ScZr3O (Pm-3m)

The starting structure is a calculated one from the Alexandria database (agm002563408).

Our DFT code relaxed the cell in r2SCAN, with our DFT code's soft PAW datasets, plane waves to 500 eV, Gaussian smearing of 0.1 eV. A copy was also relaxed with the hybrid HSE06 (our DFT code).

Computing times, on virtual CPUs of a shared AMD EPYC server
Method | k-points | One run
r2SCAN (our DFT code) | 8×8×8 | 20 s on 1 CPU
LAK (VASP) | 8×8×8 | not given
HSE06 (our DFT code) | 7×7×7 | 24 s on 4 CPUs
One run is the wall time to compute the 5-atom cell from scratch, at fixed geometry with those k-points, plus any analysis of its bands, orbitals and charges, which differs between methods.

The plasma energy is the unscreened one, from the bands' slopes on the Fermi surface, which was sampled on a fine grid of its own, and not on the k-mesh. It is not the plasmon's energy, which is shifted by transitions between bands. Among metals that have been measured, Drude fits to optical data mostly come within 10% of such values for simple and noble metals. They are up to about 40% lower for transition metals and their compounds, and lower still for strongly correlated ones. The product ρλ of resistivity and mean free path follows from the Fermi surface alone, which was sampled on a fine grid of its own, and not on the k-mesh. It assumes one mean free path λ for all electrons, and gives neither ρ nor λ by itself. The smaller it is, the less resistivity a thin film's or wire's surfaces add. As a guide to real films it is rough: among metals that have been measured, fits to resistivity against thickness match it for some, and are larger for most, at times tenfold. HSE06 tends to make a metal's bands too wide and its moments too large, so a GGA is often nearer to measurement.

Property | Method and value
Formation energy (eV/atom) | r2SCAN gives −1.168, HSE06 gives −1.104
Volume per atom (Å³) | r2SCAN gives 18.84, HSE06 gives 18.76
Drude plasma energy (mean over directions), in eV | r2SCAN gives 4.17
Resistivity times mean free path, ρλ (mean over directions), in 10⁻¹⁶ Ω m² | r2SCAN gives 10.3

It has no band gap in r2SCAN, and the states at the Fermi level are mainly Zr d and Sc d. It has none in HSE06 either.

At 0 K, r2SCAN finds no imaginary vibration at the zone centre, though the machine-learned potential MACE-MPA-0 finds a vibration that is very soft or unstable.

The crystal is cubic, Pm-3m (No. 221), with a = 4.550 Å. Its sites are O 1b (1/2, 1/2, 1/2); Sc 1a (0, 0, 0); Zr 3c (0, 1/2, 1/2).